Relaxed structures: MgAg3

In MgAg3, every Ag atom was replaced by Pd or In. Each began in the structure of MgAg3, and the atoms and the lattice relaxed within its symmetry.

MgAg3 (Pm-3m), relaxed in PBE (VASP):
{"group": "Pm-3m", "cell": {"a": 4.161}, "sites": [["Ag", "3c", 0, 0.5, 0.5], ["Mg", "1a", 0, 0, 0]]}

MgPd3 (Pm-3m), relaxed in PBE (VASP):
{"group": "Pm-3m", "cell": {"a": 3.967}, "sites": [["Mg", "1a", 0, 0, 0], ["Pd", "3c", 0, 0.5, 0.5]]}

MgIn3 (Pm-3m), relaxed in PBE (VASP):
{"group": "Pm-3m", "cell": {"a": 4.665}, "sites": [["In", "3c", 0, 0.5, 0.5], ["Mg", "1a", 0, 0, 0]]}

MgPd3 (Pm-3m), held on the lattice of MgAg3, relaxed in PBE (VASP):
{"group": "Pm-3m", "cell": {"a": 4.161}, "sites": [["Mg", "1a", 0, 0, 0], ["Pd", "3c", 0, 0.5, 0.5]]}
